Relaxed structures: AlCu

In AlCu, one Al atom in 15 (next to 5 Al and 6 Cu) was replaced by Zn, Ge or Pb. All runs used one cell of 30 atoms, in which the atoms and the lattice relaxed.

Zn substituting for Al (next to 5 Al and 6 Cu) in AlCu (P-1), 1 in 15, relaxed in PBEsol:
30
Lattice="0.003 -3.8835 5.5754 6.0988 2.1083 5.585 -6.1045 5.9647 0.0083" pbc="T T T"
Cu -0.002 1.994 1.574
Cu 0 -0.435 2.487
Cu -2.034 5.53 2.489
Al -4.09 4.026 2.829
Al -0.003 4.03 2.799
Cu -2.04 2.539 3.098
Cu -2.057 0.112 4.003
Cu 2.057 0.121 4.002
Al -4.075 1.546 4.256
Al -0.001 1.53 4.253
Al 4.072 1.565 4.256
Zn 0.004 -1.427 4.751
Al -2.036 4.534 4.764
Al 2.034 4.542 4.765
Cu 0.003 -3.88 5.575
Cu -2.035 2.088 5.584
Cu 2.032 2.097 5.585
Al -2.004 -0.362 6.387
Al 2.001 -0.354 6.387
Al -0.007 5.648 6.425
Al -4.072 2.624 6.917
Al -0.001 2.636 6.911
Al 4.069 2.64 6.919
Cu -2.042 4.099 7.147
Cu 2.037 4.108 7.148
Cu 2.03 1.654 8.065
Al 4.087 0.16 8.404
Cu 2.04 -1.335 8.674
Cu -0.003 4.598 8.67
Cu -0.001 2.178 9.611

Ge substituting for Al (next to 5 Al and 6 Cu) in AlCu (P-1), 1 in 15, relaxed in PBEsol:
30
Lattice="0.0014 -3.9061 5.6021 6.0859 2.1035 5.5983 -6.1 5.9896 0.0031" pbc="T T T"
Cu -0.004 2.004 1.552
Cu 0.001 -0.416 2.485
Cu -2.039 5.555 2.505
Al -4.07 4.036 2.811
Cu -2.033 2.531 3.091
Cu -2.03 0.087 4.045
Cu 2.027 0.095 4.042
Al -4.06 1.531 4.261
Al 4.052 1.544 4.257
Al -0.003 1.604 4.262
Ge -0.007 -1.44 4.764
Al -2.016 4.527 4.766
Al 1.996 4.533 4.765
Cu -2.032 2.085 5.605
Cu 2.02 2.092 5.603
Cu -0.014 8.088 5.597
Al -2.067 -0.346 6.437
Al 2.056 -0.338 6.433
Al -0.01 5.651 6.45
Al -4.06 2.604 6.954
Al -0.008 2.635 6.951
Al 4.044 2.621 6.95
Cu -2.04 4.101 7.161
Cu 2.019 4.107 7.159
Cu 2.026 1.654 8.105
Al 4.06 0.143 8.406
Al -0.006 0.15 8.38
Cu 2.022 -1.368 8.689
Cu -0.012 4.61 8.708
Cu -0.008 2.171 9.655

Pb substituting for Al (next to 5 Al and 6 Cu) in AlCu (P-1), 1 in 15, relaxed in PBEsol:
30
Lattice="0.0029 -3.9638 5.6802 6.1183 2.1004 5.6542 -6.13 6.0431 -0.0229" pbc="T T T"
Cu -0.004 1.907 1.777
Cu 0.002 -0.464 2.479
Cu -2.035 5.617 2.501
Al -4.087 4.063 2.813
Cu -2.064 2.551 3.107
Cu -2.094 0.119 4.065
Cu 2.092 0.126 4.063
Al -4.098 1.554 4.293
Al 4.091 1.567 4.291
Al -0.002 1.662 4.306
Al -2.011 4.541 4.77
Al 1.993 4.548 4.772
Pb -0.002 -1.473 4.949
Cu -2.05 2.103 5.642
Cu 2.042 2.112 5.64
Cu -0.012 8.025 5.662
Al -2.218 -0.299 6.526
Al 2.217 -0.288 6.522
Al -0.008 5.633 6.5
Al -4.069 2.58 7.031
Al -0.006 2.617 6.992
Al 4.057 2.595 7.03
Cu -2.049 4.111 7.196
Cu 2.034 4.117 7.195
Cu 2.025 1.658 8.182
Al -0.004 0.13 8.417
Al 4.081 0.112 8.49
Cu -0.01 4.526 8.738
Cu 2.057 -1.404 8.783
Cu -0.005 2.121 9.758
